Relaxed structures: TaNb5Ir2

In TaNb5Ir2, one Nb atom in 20 (site 2 of 2) was replaced by Zr or Hf. All runs used one cell of 32 atoms, in which the atoms and the lattice relaxed.

TaNb5Ir2 (P-4m2), relaxed in HSE06:
{"group": "P-4m2", "cell": {"a": 5.119, "c": 5.148}, "sites": [["Ir", "2g", 0, 0.5, 0.7517], ["Nb", "1d", 0, 0, 0.5], ["Nb", "4k", 0.2497, 0.5, 0.2497], ["Ta", "1a", 0, 0, 0]]}

Zr substituting for Nb (site 2 of 2) in TaNb5Ir2 (P-4m2), 1 in 20, relaxed in r2SCAN:
32
Lattice="5.152 5.1481 5.1749 -5.152 5.1481 -5.1749 -5.1507 -5.1481 5.1737" pbc="T T T"
Nb -5.154 5.135 -2.586
Nb -2.577 1.285 -1.291
Ir -5.15 2.574 -1.289
Nb -2.577 3.863 -1.291
Nb -2.574 6.43 -1.278
Ta -5.151 0 -0.001
Ta -5.151 5.148 -0.001
Ta -0.003 5.161 -0.004
Ta -0.003 10.283 -0.004
Ir -7.719 -0.025 1.282
Ir -2.578 -0.005 1.283
Nb -6.389 2.574 1.29
Nb -3.864 2.574 1.291
Nb -1.331 2.574 1.291
Zr 1.289 2.574 1.295
Ir -2.578 5.154 1.283
Nb -1.286 7.722 1.292
Nb -5.15 0.002 2.586
Nb -5.15 5.146 2.586
Nb -0.002 5.161 2.589
Ir -5.16 -2.574 3.866
Nb -2.575 -1.282 3.87
Nb -2.576 1.285 3.881
Ir -5.149 2.574 3.896
Ir -0.008 2.574 3.916
Nb -2.576 3.863 3.881
Nb 2.578 3.866 3.897
Nb -2.575 6.43 3.87
Ir -2.567 0.025 6.457
Nb -3.862 2.574 6.466
Nb -1.285 2.574 6.466
Nb 1.285 2.574 6.467

Zr substituting for Nb (site 2 of 2) in TaNb5Ir2 (P-4m2), 1 in 20, relaxed in PBEsol:
32
Lattice="5.1151 5.1134 5.1394 -5.1151 5.1134 -5.1394 -5.1139 -5.1134 5.1382" pbc="T T T"
Nb -5.117 5.101 -2.568
Nb -2.558 1.276 -1.282
Ir -5.114 2.557 -1.281
Nb -2.558 3.837 -1.282
Nb -2.556 6.387 -1.27
Ta -5.114 0.001 -0.001
Ta -5.114 5.112 -0.001
Ir -7.665 -0.024 1.274
Ir -2.559 -0.005 1.275
Nb -6.346 2.557 1.282
Nb -3.836 2.557 1.283
Nb -1.318 2.557 1.282
Zr 1.28 2.557 1.287
Ir -2.559 5.118 1.275
Nb -1.277 7.67 1.284
Nb 1.278 7.67 1.284
Nb -5.114 0.003 2.568
Nb -5.114 5.111 2.569
Nb -0.002 5.126 2.571
Ir -5.122 -2.557 3.84
Nb -2.556 -1.274 3.842
Nb -2.556 6.387 3.842
Nb -2.557 1.276 3.853
Ir -5.113 2.557 3.868
Ir -0.008 2.557 3.887
Nb -2.557 3.837 3.853
Nb 2.559 3.84 3.87
Ta -5.116 0.013 5.135
Ta -5.116 5.101 5.135
Ir -2.55 0.024 6.413
Nb -1.276 2.557 6.423
Nb 1.276 2.557 6.423

Zr substituting for Nb (site 2 of 2) in TaNb5Ir2 (P-4m2), 1 in 20, relaxed in HSE06:
32
Lattice="5.1331 5.1279 5.1572 -5.1331 5.1279 -5.1572 -5.1322 -5.1279 5.1563" pbc="T T T"
Nb -5.135 5.116 -2.577
Nb -2.567 1.28 -1.288
Ir -5.132 2.564 -1.287
Nb -2.567 3.848 -1.288
Nb -2.566 6.406 -1.274
Ta -5.132 0 -0.001
Ir -7.69 -0.027 1.28
Ir -2.568 -0.006 1.281
Nb -6.365 2.564 1.286
Nb -3.85 2.564 1.286
Nb -1.328 2.564 1.287
Zr 1.285 2.564 1.29
Ir -2.568 5.134 1.281
Nb -1.281 7.692 1.287
Nb -5.132 0.001 2.578
Nb -5.132 5.127 2.578
Nb -0.001 5.139 2.58
Ir -5.142 -2.564 3.849
Nb -2.566 -1.278 3.857
Nb -2.566 1.28 3.869
Ir -5.131 2.564 3.881
Ir -0.009 2.564 3.902
Nb -2.566 3.848 3.869
Nb 2.567 3.85 3.883
Nb -2.566 6.406 3.857
Ta -5.134 0.012 5.153
Ta 0.001 0 5.156
Ta -5.134 5.116 5.153
Ir -2.557 0.027 6.437
Nb -3.847 2.564 6.444
Nb -1.28 2.564 6.444
Nb 1.28 2.564 6.445

Hf substituting for Nb (site 2 of 2) in TaNb5Ir2 (P-4m2), 1 in 20, relaxed in r2SCAN:
32
Lattice="5.1534 5.1436 5.1705 -5.1534 5.1436 -5.1705 -5.1522 -5.1436 5.1693" pbc="T T T"
Nb -5.154 5.139 -2.585
Ir -5.151 2.572 -1.29
Nb -2.578 3.86 -1.292
Nb -2.576 6.426 -1.285
Ta -0.001 5.148 -0.002
Ta -0.001 10.283 -0.002
Ir -7.725 -0.016 1.281
Ir -2.579 -0.008 1.282
Nb -6.382 2.572 1.29
Nb -3.865 2.572 1.29
Nb -1.34 2.572 1.29
Hf 1.289 2.572 1.293
Ir -2.579 5.151 1.282
Nb -1.286 7.715 1.291
Nb -5.151 0 2.585
Nb -5.151 5.143 2.585
Nb -0.001 5.148 2.586
Ir -5.158 -2.572 3.871
Nb -2.577 -1.283 3.875
Nb -2.577 1.283 3.88
Ir -5.15 2.572 3.895
Ir -0.005 2.572 3.903
Nb -2.577 3.86 3.88
Nb 2.577 3.861 3.885
Nb -2.577 6.427 3.875
Nb 2.575 6.427 3.879
Ta 0.002 0.001 5.169
Ta 0.002 5.142 5.169
Ir -2.571 0.016 6.452
Nb -3.863 2.572 6.46
Nb -1.285 2.572 6.461
Nb 1.285 2.572 6.461

Hf substituting for Nb (site 2 of 2) in TaNb5Ir2 (P-4m2), 1 in 20, relaxed in PBEsol:
32
Lattice="5.1172 5.1095 5.1356 -5.1172 5.1095 -5.1356 -5.116 -5.1095 5.1344" pbc="T T T"
Nb -5.118 5.104 -2.568
Ir -5.115 2.555 -1.282
Nb -2.56 3.835 -1.283
Nb -2.558 6.383 -1.276
Ta -5.116 0 -0.001
Ta -5.116 5.109 -0.001
Ta -0.001 10.214 -0.002
Ir -7.67 -0.017 1.273
Ir -2.56 -0.007 1.274
Nb -6.34 2.555 1.281
Nb -3.838 2.555 1.282
Nb -1.327 2.555 1.282
Hf 1.28 2.555 1.285
Ir -2.56 5.117 1.274
Nb -1.277 7.664 1.283
Nb -5.115 0.002 2.567
Nb -5.115 5.108 2.567
Nb 0 5.115 2.568
Ir -5.121 -2.555 3.844
Nb -2.559 -1.274 3.846
Nb -2.559 6.384 3.846
Nb -2.559 1.275 3.851
Ir -5.114 2.555 3.867
Ir -0.005 2.555 3.876
Nb -2.559 3.835 3.851
Nb 2.559 3.835 3.86
Nb 2.557 6.384 3.853
Ta -5.117 0.005 5.132
Ir -2.553 0.017 6.409
Nb -3.837 2.555 6.417
Nb -1.276 2.555 6.418
Nb 1.276 2.555 6.418

Hf substituting for Nb (site 2 of 2) in TaNb5Ir2 (P-4m2), 1 in 20, relaxed in HSE06:
32
Lattice="5.1358 5.1242 5.1537 -5.1358 5.1242 -5.1537 -5.1348 -5.1242 5.1527" pbc="T T T"
Nb -5.136 5.119 -2.577
Ir -5.133 2.562 -1.288
Nb -2.569 3.845 -1.289
Nb -2.568 6.402 -1.28
Ta -0.001 5.129 -0.002
Ta -0.001 10.244 -0.002
Ir -7.696 -0.021 1.279
Ir -2.57 -0.008 1.28
Nb -6.356 2.562 1.286
Nb -3.852 2.562 1.285
Nb -1.341 2.562 1.286
Hf 1.285 2.562 1.289
Ir -2.57 5.132 1.28
Nb -1.282 7.686 1.286
Nb -5.134 0 2.576
Nb -5.134 5.124 2.576
Nb 0 5.129 2.577
Ir -5.142 -2.562 3.852
Nb -2.569 -1.279 3.861
Nb -2.568 1.279 3.868
Ir -5.132 2.562 3.88
Ir -0.007 2.562 3.894
Nb -2.568 3.845 3.868
Nb 2.568 3.846 3.873
Nb -2.569 6.403 3.861
Nb 2.567 6.403 3.865
Ta 0.002 0.002 5.152
Ta 0.002 5.122 5.152
Ir -2.56 0.021 6.433
Nb -3.848 2.562 6.44
Nb -1.281 2.562 6.44
Nb 1.28 2.562 6.44
